Crystal record: HfTiGe2Se8 (I-4)

This crystal was derived from HfGeO4 (I41/a) by replacing O by Se, then replacing 50% of the Hf by Ti in an ordered pattern.

r2SCAN: meta-GGA DFT (VASP), gave the structure
HSE06: hybrid DFT (VASP), at the r2SCAN geometry
PBEsol: plane-wave DFT (VASP), relaxed for itself
PET-MAD-S 1.6: machine-learned potential, relaxed for itself

Computing times, on virtual CPUs of a shared Intel Xeon server
Method | k-points | One run
r2SCAN (VASP) | 7×7×7 | not given
r2SCAN (GPAW) | 7×7×7 | 8 min on 8 CPUs
PBEsol (VASP) | 7×7×7 | not given
TASK (VASP) | 7×7×7 | not given
HSE06 (VASP) | 6×6×6 | not given
PET-MAD-S 1.6 | n/a | under 1 s on 1 CPU
PBEsol+DMFT (w2dynamics) | 6×6×6 | not given
One run is the wall time to compute the 12-atom cell from scratch, at fixed geometry with those k-points, plus any analysis of its bands, orbitals and charges, which differs between methods. HSE06 (VASP) takes its exact exchange from every second k-point along each axis. DMFT's k-points and times are for primitive cells, which can have fewer atoms, and one run covers its bands and all the iterations of its loop.

HSE06 tends to make a metal's bands too wide and its moments too large, so a GGA is often nearer to measurement. The density of states is a broadened average over interpolated bands, and can be 20% or more from the value at the Fermi level itself.

Property | r2SCAN | HSE06 | PBEsol | PET-MAD-S 1.6
Formation energy (eV/atom) | −0.612 | n/a | −0.566 | −0.620
Volume per atom (Å³) | 22.21 | n/a | 21.62 | 22.20
Bulk modulus (GPa) | n/a | n/a | n/a | 82
Density of states within 0.4 eV of E_F (states/eV per atom) | 0.27 | 0.15 | 0.32 | n/a

It has no band gap in r2SCAN, and the states at the Fermi level are mainly Se p. It has none in HSE06 either. Dynamical mean-field theory (PBEsol+DMFT in w2dynamics; U = 3.7 eV and J = 0.57 eV on Ti d; a static U of 3 eV on Se p) describes the paramagnet at 600 K. Such results depend on U and J, and some true Mott insulators stay metals. The paramagnet is a Fermi liquid. It has a mass enhancement of 1.0 and no large unscreened d moment.

At 0 K, PET-MAD-S 1.6 finds no imaginary vibration at the zone centre. Its r2SCAN energy of mixing from HfGeSe4 and TiGeSe4 in the I41/a structure is +3 meV/atom.

Tetragonal, I-4 (No. 82), with a = 6.215 Å, c = 13.797 Å
Se 8g (0.189, 0.276, 0.4093), 8g (0.214, 0.192, 0.1632)
Ge 2d (1/2, 0, 1/4), 2b (0, 0, 1/2)
Ti 2c (0, 1/2, 1/4)
Hf 2a (0, 0, 0)